Computed properties of AuScH4 (Cmmm)

This crystal was built from AuGaF4 (Cmmm; itself made from MgF2 by substitution) by replacing F by H, then replacing Ga by Sc.

Method
The geometry is from PBE+D3(BJ) (VASP, 520 eV cutoff) under symmetry constraints.

Computing times, on virtual CPUs of a shared server
Method | k-points | One run
PBE+D3(BJ) (VASP) | 8×8×10 | 63 s on 1 CPU
MS2 (VASP) | 8×8×10 | 3.6 min on 1 CPU
One run is the wall time to compute the 6-atom cell from scratch, at fixed geometry with those k-points, plus any analysis of its bands, orbitals and charges, which differs between methods.

The cell's proportions changed by 35% as it relaxed. A machine-learned potential finds that this structure, once disturbed, distorts and gains at least 126 meV per atom. The density of states is a broadened average over interpolated bands, and can be 20% or more from the value at the Fermi level itself.

Properties
Formation energy (eV/atom): PBE+D3(BJ) gives −0.066
Volume per atom (Å³): PBE+D3(BJ) gives 9.20
Density of states at E_F (states/eV per atom): PBE+D3(BJ) gives 0.13

It has no band gap in PBE+D3(BJ), and the states at the Fermi level are mainly Sc d. PBE+D3(BJ) in the program GPAW has no result, as its relaxation didn't settle in 14 steps.

Structure
{"space_group": "Cmmm (No. 65)", "abc_angstrom": [4.692, 5.987, 3.929], "angles": [90, 90, 90], "sites": [["H", "4g", 0.3519, 0, 0], ["H", "4j", 0, 0.1636, 0.5], ["Sc", "2c", 0, 0.5, 0.5], ["Au", "2a", 0, 0, 0]]}